Relaxed structures: Sn3Ge2Si7

In Sn3Ge2Si7, one Ge atom in 6 (next to 4 Si) was replaced by C, Ga or As. All runs used one cell of 36 atoms, in which the atoms and the lattice relaxed.

Sn3Ge2Si7 (Cm), relaxed in HSE06:
{"group": "Cm", "cell": {"a": 13.416, "b": 4.047, "c": 11.558, "beta": 114.98}, "sites": [["Ge", "2a", 0.1654, 0, 0.2171], ["Ge", "2a", 0.3215, 0.5, 0.5186], ["Si", "2a", 0.0002, 0, 0.2586], ["Si", "2a", 0.1642, 0.5, 0.569], ["Si", "2a", 0.1708, 0, 0.6857], ["Si", "2a", 0.1774, 0.5, 0.1079], ["Si", "2a", 0.3329, 0, 0.4091], ["Si", "2a", 0.3338, 0.5, 0.0665], ["Si", "2a", 0.4978, 0, 0.3742], ["Sn", "2a", 0.0141, 0.5, 0.8912], ["Sn", "2a", 0.322, 0, 0.923], ["Sn", "2a", 0.4998, 0.5, 0.7292]]}

Sn3Ge2Si7 (Cm), relaxed in HISS:
{"group": "Cm", "cell": {"a": 13.358, "b": 4.031, "c": 11.497, "beta": 114.98}, "sites": [["Ge", "2a", 0.1655, 0, 0.217], ["Ge", "2a", 0.3218, 0.5, 0.519], ["Si", "2a", 0.0003, 0, 0.2583], ["Si", "2a", 0.1645, 0.5, 0.5693], ["Si", "2a", 0.1707, 0, 0.6861], ["Si", "2a", 0.1771, 0.5, 0.1075], ["Si", "2a", 0.3327, 0, 0.4093], ["Si", "2a", 0.3336, 0.5, 0.0659], ["Si", "2a", 0.4979, 0, 0.3742], ["Sn", "2a", 0.0138, 0.5, 0.8908], ["Sn", "2a", 0.3223, 0, 0.923], ["Sn", "2a", 0.4998, 0.5, 0.7295]]}

C substituting for Ge (next to 4 Si) in Sn3Ge2Si7 (Cm), 1 in 6, relaxed in r2SCAN:
36
Lattice="-6.5976 -5.982 -0.0028 -6.5976 5.982 -0.0028 4.7937 0 -10.4049" pbc="T T T"
Sn -6.323 -2.04 -9.643
Sn 0.136 0 -9.602
Sn -6.323 2.04 -9.643
Sn -2.471 -4.005 -9.386
Sn -2.471 4.005 -9.386
Sn -2.595 0 -9.316
Sn -3.08 -2.011 -7.561
Sn -9.628 0 -7.581
Sn -3.08 2.011 -7.561
Si -5.572 -2.004 -7.137
Si 1.038 0 -7.132
Si -5.572 2.004 -7.137
Si -6.052 -3.98 -5.909
Si -5.962 0 -5.899
Si -6.052 3.98 -5.909
Ge -1.77 -1.981 -5.303
Ge -8.311 0 -5.35
Ge -1.77 1.981 -5.303
Si -9.077 -1.965 -4.216
Si -9.077 1.965 -4.216
Si -2.248 0 -3.972
Si -4.872 -4.023 -3.847
Si -4.686 0 -3.841
Si -4.872 4.023 -3.847
Si -5.375 -1.983 -2.688
Si -5.375 1.983 -2.688
Si 0.852 0 -2.642
C -1.158 0 -2.304
Ge -7.757 -2.082 -2.243
Ge -7.757 2.082 -2.243
Si -1.711 -1.662 -1.318
Si -1.711 1.662 -1.318
Si -8.522 0 -1.177
Si -3.992 -1.918 -0.76
Si -10.828 0 -0.754
Si -3.992 1.918 -0.76

C substituting for Ge (next to 4 Si) in Sn3Ge2Si7 (Cm), 1 in 6, relaxed in PBEsol:
36
Lattice="-6.5669 -5.9395 -0.0027 -6.5669 5.9395 -0.0027 4.7715 0 -10.4126" pbc="T T T"
Sn -6.262 -2.031 -9.655
Sn -6.262 2.031 -9.655
Sn 0.123 0 -9.602
Sn -2.449 -3.972 -9.418
Sn -2.449 3.972 -9.418
Sn -2.614 0 -9.338
Sn -9.575 0 -7.574
Sn -3.061 -2.004 -7.543
Sn -3.061 2.004 -7.543
Si -5.558 -1.992 -7.144
Si 1.026 0 -7.139
Si -5.558 1.992 -7.144
Si -6.02 -3.953 -5.908
Si -5.914 0 -5.9
Si -6.02 3.953 -5.908
Ge -1.759 -1.966 -5.285
Ge -8.257 0 -5.341
Ge -1.759 1.966 -5.285
Si -9.045 -1.946 -4.209
Si -9.045 1.946 -4.209
Si -2.238 0 -3.958
Si -4.854 -4.001 -3.845
Si -4.656 0 -3.839
Si -4.854 4.001 -3.845
Si -5.353 -1.97 -2.693
Si 0.829 0 -2.651
Si -5.353 1.97 -2.693
C -1.147 0 -2.313
Ge -7.723 -2.074 -2.238
Ge -7.723 2.074 -2.238
Si -1.699 -1.634 -1.337
Si -1.699 1.634 -1.337
Si -8.503 0 -1.199
Si -3.971 -1.892 -0.773
Si -10.803 0 -0.773
Si -3.971 1.892 -0.773

C substituting for Ge (next to 4 Si) in Sn3Ge2Si7 (Cm), 1 in 6, relaxed in HSE06:
36
Lattice="-6.5904 -5.9901 -0.0044 -6.5904 5.9901 -0.0044 4.7859 0 -10.3707" pbc="T T T"
Sn -6.321 -2.042 -9.616
Sn 0.123 0 -9.572
Sn -6.321 2.042 -9.616
Sn -2.47 -4.01 -9.341
Sn -2.604 0 -9.273
Sn -2.47 4.01 -9.341
Sn -3.08 -2.014 -7.553
Sn -9.612 0 -7.571
Sn -3.08 2.014 -7.553
Si -5.564 -2.007 -7.12
Si 1.043 0 -7.117
Si -5.564 2.007 -7.12
Si -6.046 -3.987 -5.899
Si -5.952 0 -5.887
Si -6.046 3.987 -5.899
Ge -1.772 -1.983 -5.295
Ge -8.302 0 -5.339
Ge -1.772 1.983 -5.295
Si -9.071 -1.969 -4.209
Si -9.071 1.969 -4.209
Si -2.243 0 -3.954
Si -4.869 -4.029 -3.837
Si -4.679 0 -3.829
Si -4.869 4.029 -3.837
Si -5.366 -1.987 -2.681
Si -5.366 1.987 -2.681
Si 0.845 0 -2.631
C -1.156 0 -2.288
Ge -7.748 -2.088 -2.239
Ge -7.748 2.088 -2.239
Si -1.708 -1.659 -1.301
Si -1.708 1.659 -1.301
Si -8.513 0 -1.167
Si -3.99 -1.92 -0.751
Si -10.819 0 -0.75
Si -3.99 1.92 -0.751

C substituting for Ge (next to 4 Si) in Sn3Ge2Si7 (Cm), 1 in 6, relaxed in HISS:
36
Lattice="-6.5663 -5.9693 -0.0044 -6.5663 5.9693 -0.0044 4.7685 0 -10.3143" pbc="T T T"
Sn -6.309 -2.033 -9.562
Sn -6.309 2.033 -9.562
Sn 0.124 0 -9.521
Sn -2.461 -3.997 -9.28
Sn -2.461 3.997 -9.28
Sn -2.583 0 -9.215
Sn -3.069 -2.006 -7.519
Sn -9.579 0 -7.534
Sn -3.069 2.006 -7.519
Si -5.539 -1.999 -7.086
Si 1.042 0 -7.082
Si -5.539 1.999 -7.086
Si -6.026 -3.972 -5.871
Si -5.938 0 -5.859
Si -6.026 3.972 -5.871
Ge -1.766 -1.977 -5.275
Ge -8.277 0 -5.318
Ge -1.766 1.977 -5.275
Si -9.032 -1.962 -4.19
Si -9.032 1.962 -4.19
Si -2.234 0 -3.939
Si -4.85 -4.014 -3.819
Si -4.665 0 -3.81
Si -4.85 4.014 -3.819
Si -5.348 -1.98 -2.664
Si -5.348 1.98 -2.664
Si 0.845 0 -2.613
C -1.155 0 -2.272
Ge -7.72 -2.078 -2.227
Ge -7.72 2.078 -2.227
Si -1.702 -1.66 -1.285
Si -1.702 1.66 -1.285
Si -8.474 0 -1.153
Si -3.978 -1.917 -0.739
Si -10.773 0 -0.738
Si -3.978 1.917 -0.739

Ga substituting for Ge (next to 4 Si) in Sn3Ge2Si7 (Cm), 1 in 6, relaxed in r2SCAN:
36
Lattice="-6.7455 -6.0083 0.01 -6.7455 6.0083 0.01 4.9214 0 -10.5475" pbc="T T T"
Sn -6.558 -1.991 -9.713
Sn 0.224 0 -9.733
Sn -6.558 1.991 -9.713
Sn -2.558 -3.998 -9.455
Sn -2.558 3.998 -9.455
Sn -2.518 0 -9.419
Sn -3.166 -2.014 -7.633
Sn -9.913 0 -7.643
Sn -3.166 2.014 -7.633
Si -5.691 -2.002 -7.214
Si 1.062 0 -7.226
Si -5.691 2.002 -7.214
Si -6.162 -4.009 -5.968
Si -6.173 0 -5.969
Si -6.162 4.009 -5.968
Ge -1.776 -1.987 -5.445
Ge -8.528 0 -5.445
Ge -1.776 1.987 -5.445
Si -2.475 -3.997 -4.303
Si -2.491 0 -4.273
Si -2.475 3.997 -4.303
Si -4.857 -4.015 -3.929
Si -4.872 0 -3.941
Si -4.857 4.015 -3.929
Si -5.481 -2.006 -2.715
Si 1.266 0 -2.722
Si -5.481 2.006 -2.715
Ge -7.905 -2.003 -2.275
Ga -1.131 0 -2.297
Ge -7.905 2.003 -2.275
Si -1.881 -1.993 -1.179
Si -1.881 1.993 -1.179
Si -8.603 0 -1.132
Si -4.171 -2.023 -0.705
Si -10.903 0 -0.711
Si -4.171 2.023 -0.705

Ga substituting for Ge (next to 4 Si) in Sn3Ge2Si7 (Cm), 1 in 6, relaxed in PBEsol:
36
Lattice="-6.7289 -5.9895 0.0107 -6.7289 5.9895 0.0107 4.9103 0 -10.5184" pbc="T T T"
Sn -6.541 -1.983 -9.682
Sn 0.231 0 -9.705
Sn -6.541 1.983 -9.682
Sn -2.558 -3.983 -9.437
Sn -2.51 0 -9.391
Sn -2.558 3.983 -9.437
Sn -3.157 -2.01 -7.605
Sn -9.885 0 -7.62
Sn -3.157 2.01 -7.605
Si -5.681 -1.996 -7.192
Si 1.059 0 -7.206
Si -5.681 1.996 -7.192
Si -6.142 -3.997 -5.948
Si -6.155 0 -5.949
Si -6.142 3.997 -5.948
Ge -1.766 -1.978 -5.421
Ge -8.504 0 -5.425
Ge -1.766 1.978 -5.421
Si -2.472 -3.984 -4.29
Si -2.488 0 -4.252
Si -2.472 3.984 -4.29
Si -4.842 -4.001 -3.917
Si -4.859 0 -3.928
Si -4.842 4.001 -3.917
Si -5.469 -2 -2.71
Si 1.265 0 -2.72
Si -5.469 2 -2.71
Ge -7.882 -1.996 -2.269
Ga -1.117 0 -2.291
Ge -7.882 1.996 -2.269
Si -1.882 -1.983 -1.189
Si -1.882 1.983 -1.189
Si -8.582 0 -1.13
Si -4.165 -2.018 -0.705
Si -10.879 0 -0.71
Si -4.165 2.018 -0.705

Ga substituting for Ge (next to 4 Si) in Sn3Ge2Si7 (Cm), 1 in 6, relaxed in HSE06:
36
Lattice="-6.7442 -5.9991 0.0104 -6.7442 5.9991 0.0104 4.921 0 -10.548" pbc="T T T"
Sn -6.559 -1.987 -9.712
Sn 0.225 0 -9.733
Sn -6.559 1.987 -9.712
Sn -2.558 -3.99 -9.458
Sn -2.558 3.99 -9.458
Sn -2.514 0 -9.421
Sn -3.166 -2.011 -7.63
Sn -9.911 0 -7.639
Sn -3.166 2.011 -7.63
Si -5.689 -1.999 -7.219
Si 1.064 0 -7.232
Si -5.689 1.999 -7.219
Si -6.156 -4.003 -5.97
Si -6.169 0 -5.971
Si -6.156 4.003 -5.97
Ge -1.773 -1.983 -5.447
Ge -8.525 0 -5.446
Ge -1.773 1.983 -5.447
Si -2.475 -3.989 -4.303
Si -2.494 0 -4.273
Si -2.475 3.989 -4.303
Si -4.854 -4.008 -3.93
Si -4.873 0 -3.943
Si -4.854 4.008 -3.93
Si -5.479 -2.003 -2.715
Si -12.215 0 -2.703
Si -5.479 2.003 -2.715
Ge -7.903 -1.999 -2.274
Ga -1.129 0 -2.296
Ge -7.903 1.999 -2.274
Si -1.886 -1.993 -1.173
Si -1.886 1.993 -1.173
Si -8.602 0 -1.128
Si -4.175 -2.021 -0.701
Si -10.902 0 -0.707
Si -4.175 2.021 -0.701

Ga substituting for Ge (next to 4 Si) in Sn3Ge2Si7 (Cm), 1 in 6, relaxed in HISS:
36
Lattice="-6.7122 -5.971 0.01 -6.7122 5.971 0.01 4.8972 0 -10.497" pbc="T T T"
Sn -6.529 -1.979 -9.665
Sn 0.221 0 -9.686
Sn -6.529 1.979 -9.665
Sn -2.541 -3.972 -9.408
Sn -2.499 0 -9.374
Sn -2.541 3.972 -9.408
Sn -3.151 -2 -7.596
Sn -9.864 0 -7.604
Sn -3.151 2 -7.596
Si -5.66 -1.99 -7.189
Si 1.06 0 -7.202
Si -5.66 1.99 -7.189
Si -6.13 -3.984 -5.945
Si -6.142 0 -5.946
Si -6.13 3.984 -5.945
Ge -1.767 -1.974 -5.427
Ge -8.486 0 -5.424
Ge -1.767 1.974 -5.427
Si -9.172 -2 -4.273
Si -2.478 0 -4.256
Si -9.172 2 -4.273
Si -4.833 -3.989 -3.912
Si -4.851 0 -3.925
Si -4.833 3.989 -3.912
Si -5.455 -1.994 -2.7
Si -12.16 0 -2.687
Si -5.455 1.994 -2.7
Ge -7.868 -1.99 -2.262
Ga -1.129 0 -2.283
Ge -7.868 1.99 -2.262
Si -1.873 -1.985 -1.162
Si -1.873 1.985 -1.162
Si -8.56 0 -1.12
Si -4.155 -2.01 -0.694
Si -10.852 0 -0.698
Si -4.155 2.01 -0.694

As substituting for Ge (next to 4 Si) in Sn3Ge2Si7 (Cm), 1 in 6, relaxed in r2SCAN:
36
Lattice="-6.699 -6.1027 -0.0132 -6.699 6.1027 -0.0132 4.8511 0 -10.4455" pbc="T T T"
Sn -6.506 -2.043 -9.666
Sn -6.506 2.043 -9.666
Sn 0.169 0 -9.647
Sn -2.55 -4.072 -9.325
Sn -2.571 0 -9.325
Sn -2.55 4.072 -9.325
Sn -3.156 -2.031 -7.618
Sn -9.859 0 -7.638
Sn -3.156 2.031 -7.618
Si -5.665 -2.037 -7.165
Si 1.029 0 -7.154
Si -5.665 2.037 -7.165
Si -6.14 -4.069 -5.962
Si -6.134 0 -5.963
Si -6.14 4.069 -5.962
Ge -1.789 -2.045 -5.4
Ge -8.491 0 -5.431
Ge -1.789 2.045 -5.4
Si -9.184 -2.021 -4.296
Si -2.488 0 -4.306
Si -9.184 2.021 -4.296
Si -4.869 -4.062 -3.924
Si -4.866 0 -3.912
Si -4.869 4.062 -3.924
Si -5.45 -2.032 -2.727
Si -12.101 0 -2.742
Si -5.45 2.032 -2.727
Ge -7.865 -2.022 -2.3
As -1.173 0 -2.266
Ge -7.865 2.022 -2.3
Si -8.554 0 -1.155
Si -1.861 -2.076 -1.13
Si -1.861 2.076 -1.13
Si -4.158 -2.022 -0.719
Si -10.848 0 -0.71
Si -4.158 2.022 -0.719

As substituting for Ge (next to 4 Si) in Sn3Ge2Si7 (Cm), 1 in 6, relaxed in PBEsol:
36
Lattice="-6.6732 -6.0851 -0.0147 -6.6732 6.0851 -0.0147 4.8301 0 -10.4204" pbc="T T T"
Sn -6.471 -2.04 -9.645
Sn 0.17 0 -9.622
Sn -6.471 2.04 -9.645
Sn -2.54 -4.059 -9.305
Sn -2.571 0 -9.31
Sn -2.54 4.059 -9.305
Sn -3.144 -2.024 -7.594
Sn -9.819 0 -7.616
Sn -3.144 2.024 -7.594
Si -5.651 -2.032 -7.149
Si 1.019 0 -7.135
Si -5.651 2.032 -7.149
Si -6.106 0 -5.951
Si -6.114 -4.057 -5.95
Si -6.114 4.057 -5.95
Ge -1.781 -2.042 -5.379
Ge -8.454 0 -5.411
Ge -1.781 2.042 -5.379
Si -9.156 -2.014 -4.285
Si -2.482 0 -4.296
Si -9.156 2.014 -4.285
Si -4.853 -4.05 -3.917
Si -4.847 0 -3.905
Si -4.853 4.05 -3.917
Si -5.43 -2.026 -2.729
Si -12.062 0 -2.744
Si -5.43 2.026 -2.729
Ge -7.831 -2.017 -2.298
As -1.167 0 -2.263
Ge -7.831 2.017 -2.298
Si -8.526 0 -1.162
Si -1.854 -2.066 -1.131
Si -1.854 2.066 -1.131
Si -4.148 -2.011 -0.725
Si -10.816 0 -0.715
Si -4.148 2.011 -0.725

As substituting for Ge (next to 4 Si) in Sn3Ge2Si7 (Cm), 1 in 6, relaxed in HSE06:
36
Lattice="-6.6913 -6.1 -0.0144 -6.6913 6.1 -0.0144 4.8438 0 -10.4264" pbc="T T T"
Sn -6.502 -2.044 -9.65
Sn -6.502 2.044 -9.65
Sn 0.162 0 -9.63
Sn -2.548 -4.07 -9.305
Sn -2.574 0 -9.308
Sn -2.548 4.07 -9.305
Sn -3.153 -2.03 -7.609
Sn -9.847 0 -7.629
Sn -3.153 2.03 -7.609
Si -5.657 -2.036 -7.159
Si -5.657 2.036 -7.159
Si 1.03 0 -7.146
Si -6.131 -4.067 -5.956
Si -6.123 0 -5.956
Si -6.131 4.067 -5.956
Ge -1.788 -2.046 -5.393
Ge -8.481 0 -5.425
Ge -1.788 2.046 -5.393
Si -9.177 -2.019 -4.29
Si -2.483 0 -4.297
Si -9.177 2.019 -4.29
Si -4.866 -4.06 -3.918
Si -4.86 0 -3.905
Si -4.866 4.06 -3.918
Si -5.443 -2.031 -2.723
Si -12.094 0 -2.738
Si -5.443 2.031 -2.723
Ge -7.856 -2.021 -2.294
As -1.172 0 -2.26
Ge -7.856 2.021 -2.294
Si -8.548 0 -1.152
Si -1.857 -2.07 -1.127
Si -1.857 2.07 -1.127
Si -4.154 -2.019 -0.715
Si -10.841 0 -0.706
Si -4.154 2.019 -0.715

As substituting for Ge (next to 4 Si) in Sn3Ge2Si7 (Cm), 1 in 6, relaxed in HISS:
36
Lattice="-6.6623 -6.07 -0.0153 -6.6623 6.07 -0.0153 4.8212 0 -10.3715" pbc="T T T"
Sn -6.479 -2.033 -9.6
Sn 0.157 0 -9.579
Sn -6.479 2.033 -9.6
Sn -2.534 -4.049 -9.252
Sn -2.56 0 -9.258
Sn -2.534 4.049 -9.252
Sn -3.14 -2.018 -7.574
Sn -9.804 0 -7.594
Sn -3.14 2.018 -7.574
Si -5.631 -2.026 -7.128
Si 1.028 0 -7.115
Si -5.631 2.026 -7.128
Si -6.109 -4.047 -5.929
Si -6.102 0 -5.929
Si -6.109 4.047 -5.929
Ge -1.782 -2.036 -5.373
Ge -8.447 0 -5.403
Ge -1.782 2.036 -5.373
Si -9.134 -2.01 -4.27
Si -2.471 0 -4.278
Si -9.134 2.01 -4.27
Si -4.847 -4.04 -3.899
Si -4.84 0 -3.887
Si -4.847 4.04 -3.899
Si -5.422 -2.021 -2.705
Si -12.047 0 -2.722
Si -5.422 2.021 -2.705
Ge -7.823 -2.013 -2.282
Ge -7.823 2.013 -2.282
As -1.169 0 -2.248
Si -1.845 -2.059 -1.115
Si -8.509 0 -1.144
Si -1.845 2.059 -1.115
Si -4.136 -2.009 -0.706
Si -10.795 0 -0.698
Si -4.136 2.009 -0.706
